Relaxed structures: La2O3

The crystal structure of La2O3 was changed from Ia-3 to P321, C2/m, P-62m or P-3m1. The composition was held, and the atoms and the lattice relaxed within each structure's symmetry.

La2O3 (C2/m), relaxed in PBE (VASP):
{"group": "C2/m", "cell": {"a": 14.697, "b": 3.814, "c": 9.207, "beta": 100.57}, "sites": [["La", "4i", 0.0329, 0, 0.8115], ["La", "4i", 0.1332, 0.5, 0.4966], ["La", "4i", 0.1916, 0.5, 0.1395], ["O", "2b", 0, 0.5, 0], ["O", "4i", 0.0227, 0.5, 0.6562], ["O", "4i", 0.1313, 0, 0.2933], ["O", "4i", 0.1755, 0, 0.9782], ["O", "4i", 0.1911, 0, 0.6377]]}
